Relaxed structures: La2Rh3PtP4

One point defect at a time was put into La2Rh3PtP4: Pt-on-Rh antisite (4-fold site); La vacancy; C interstitial. The perfect cell has 30 atoms. Its lattice was held, and the atoms relaxed.

La2Rh3PtP4 (C222), relaxed in r2SCAN:
{"group": "C222", "cell": {"a": 5.981, "b": 5.991, "c": 9.589}, "sites": [["La", "4k", 0.25, 0.25, 0.7423], ["P", "2c", 0, 0.5, 0.5], ["P", "2d", 0, 0, 0.5], ["P", "4k", 0.25, 0.25, 0.1396], ["Pt", "2b", 0, 0.5, 0], ["Rh", "2a", 0, 0, 0], ["Rh", "4k", 0.25, 0.25, 0.3915]]}

A neutral Pt-on-Rh antisite (4-fold site) in La2Rh3PtP4 (C222), 30-atom cell, relaxed in r2SCAN:
{"group": "C222", "cell": {"a": 5.991, "b": 17.943, "c": 9.589}, "sites": [["La", "4k", 0.25, 0.25, 0.7411], ["La", "8l", 0.2485, 0.0833, 0.2565], ["P", "2c", 0, 0.5, 0.5], ["P", "2d", 0, 0, 0.5], ["P", "4h", 0, 0.1662, 0.5], ["P", "4h", 0, 0.3334, 0.5], ["P", "4k", 0.25, 0.25, 0.1419], ["P", "8l", 0.2493, 0.085, 0.8605], ["Pt", "2a", 0, 0, 0], ["Pt", "2b", 0, 0.5, 0], ["Pt", "4g", 0, 0.1794, 0], ["Rh", "4g", 0, 0.342, 0], ["Rh", "4k", 0.25, 0.25, 0.3922], ["Rh", "8l", 0.25, 0.0831, 0.6086]]}

A neutral Pt-on-Rh antisite (4-fold site) in La2Rh3PtP4 (C222), 30-atom cell, relaxed in PBEsol:
{"group": "C222", "cell": {"a": 5.918, "b": 17.724, "c": 9.552}, "sites": [["La", "4k", 0.25, 0.25, 0.7414], ["La", "8l", 0.2492, 0.0833, 0.2569], ["P", "2c", 0, 0.5, 0.5], ["P", "2d", 0, 0, 0.5], ["P", "4h", 0, 0.1664, 0.5], ["P", "4h", 0, 0.3335, 0.5], ["P", "4k", 0.25, 0.25, 0.1419], ["P", "8l", 0.2496, 0.0853, 0.8594], ["Pt", "2a", 0, 0, 0], ["Pt", "2b", 0, 0.5, 0], ["Pt", "4g", 0, 0.176, 0], ["Rh", "4g", 0, 0.3397, 0], ["Rh", "4k", 0.25, 0.25, 0.3901], ["Rh", "8l", 0.2498, 0.0832, 0.6106]]}

A neutral La vacancy in La2Rh3PtP4 (C222), 30-atom cell, relaxed in r2SCAN:
29
Lattice="-4.2362 -4.2362 0 -8.4619 4.2257 0 0 0 -9.5892" pbc="T T T"
Pt -6.351 -2.122 -9.579
Pt -2.228 -2.051 -9.567
Rh -4.233 -0.003 -9.578
Pt -6.238 2.044 -9.567
Rh -8.579 0.228 -9.518
Rh -8.349 3.991 -9.518
P -10.582 -0.009 -8.281
P -6.385 -0.037 -8.27
P -2.081 0.03 -8.27
La -8.478 -2.111 -7.094
La -4.224 -2.132 -7.094
Rh -10.582 -0.009 -5.88
Rh -6.356 -0.003 -5.846
Rh -2.109 -0.004 -5.846
P -6.351 -2.122 -4.797
P -8.473 0.025 -4.833
P -4.233 -0.003 -4.793
P -10.543 2.101 -4.842
P -6.385 2.118 -4.842
P -8.454 4.194 -4.833
Rh -8.482 -2.107 -3.75
Rh -4.22 -2.136 -3.75
Rh -8.464 2.109 -3.73
La -10.582 -0.009 -2.497
La -6.344 -0.014 -2.491
La -2.122 0.007 -2.491
P -4.246 -2.162 -1.296
P -8.455 -2.081 -1.296
P -8.464 2.109 -1.34

A neutral La vacancy in La2Rh3PtP4 (C222), 30-atom cell, relaxed in PBEsol:
29
Lattice="-4.1844 -4.1844 0 -8.3587 4.1743 0 0 0 -9.5521" pbc="T T T"
Pt -6.273 -2.096 -9.542
Pt -2.166 -2.046 -9.531
Rh -4.181 -0.003 -9.541
Rh -8.451 0.151 -9.504
Pt -6.196 2.04 -9.531
Rh -8.27 4.017 -9.504
P -10.453 -0.008 -8.229
P -6.294 -0.03 -8.222
P -2.068 0.023 -8.222
La -8.373 -2.087 -7.067
La -4.173 -2.104 -7.067
Rh -10.453 -0.008 -5.87
Rh -6.277 -0.005 -5.84
Rh -2.085 -0.001 -5.84
P -6.273 -2.096 -4.773
P -8.369 0.025 -4.813
P -4.181 -0.003 -4.772
P -10.418 2.076 -4.82
P -6.303 2.092 -4.82
P -8.352 4.143 -4.813
Rh -8.379 -2.08 -3.715
Rh -4.168 -2.111 -3.715
Rh -8.36 2.084 -3.699
La -10.453 -0.008 -2.495
La -6.263 -0.012 -2.48
La -2.099 0.005 -2.48
P -8.354 -2.056 -1.303
P -4.193 -2.136 -1.303
P -8.36 2.084 -1.336

A neutral C interstitial in La2Rh3PtP4 (C222), 30-atom cell, relaxed in r2SCAN:
31
Lattice="-4.2362 -4.2362 0 -8.4619 4.2257 0 0 0 -9.5892" pbc="T T T"
Pt -6.068 -2.321 -9.568
Rh -4.271 0.109 -9.554
Pt -6.323 2.132 -9.587
Pt -2.272 -1.966 -9.55
Rh -8.364 4.11 -9.529
P -6.915 -0.442 -8.546
P -2.077 -0.008 -8.204
P -10.656 0.095 -8.201
C -5.727 0.636 -8.004
La -4.253 -2.011 -7.071
La -8.43 2.148 -7.086
La -8.478 -2.076 -6.953
Rh -10.577 0.054 -5.807
Rh -6.327 0.081 -5.81
Rh -2.116 0.064 -5.808
P -4.239 -4.164 -4.785
P -2.108 -2.059 -4.779
P -6.346 -2.038 -4.756
P -8.446 0.067 -4.749
P -4.219 0.055 -4.731
P -6.354 2.187 -4.732
Rh -8.475 -2.066 -3.698
Rh -4.227 -2.061 -3.736
Rh -8.469 2.183 -3.729
La -10.594 0.057 -2.46
La -2.112 0.063 -2.46
La -6.387 0.017 -2.415
P -4.189 -2 -1.361
P -8.492 -2.08 -1.32
P -8.442 2.207 -1.341
Rh -8.759 0.288 -0.006

A neutral C interstitial in La2Rh3PtP4 (C222), 30-atom cell, relaxed in PBEsol:
31
Lattice="-4.1844 -4.1844 0 -8.3587 4.1743 0 0 0 -9.5521" pbc="T T T"
Pt -2.21 -1.944 -9.522
Rh -4.206 0.082 -9.511
Pt -6.26 2.106 -9.528
Rh -8.268 4.099 -9.51
P -6.845 -0.441 -8.415
P -2.049 -0.001 -8.166
P -10.525 0.093 -8.164
C -5.618 0.649 -8.004
La -4.204 -1.994 -7.058
La -8.338 2.127 -7.061
La -8.375 -2.05 -6.895
Rh -6.257 0.073 -5.852
Rh -10.446 0.05 -5.804
Rh -2.096 0.067 -5.803
P -4.187 -4.118 -4.768
P -2.088 -2.033 -4.763
P -6.268 -2.01 -4.733
P -8.34 0.065 -4.729
P -4.181 0.054 -4.718
P -6.275 2.15 -4.72
Rh -8.367 -2.037 -3.658
Rh -4.179 -2.037 -3.708
Rh -8.366 2.153 -3.704
La -10.468 0.052 -2.457
La -2.089 0.054 -2.458
La -6.286 0.04 -2.412
P -4.145 -2.011 -1.351
P -8.336 -2.002 -1.281
P -8.354 2.176 -1.34
Pt -6.065 -2.276 -0.009
Rh -8.643 0.236 -0.023
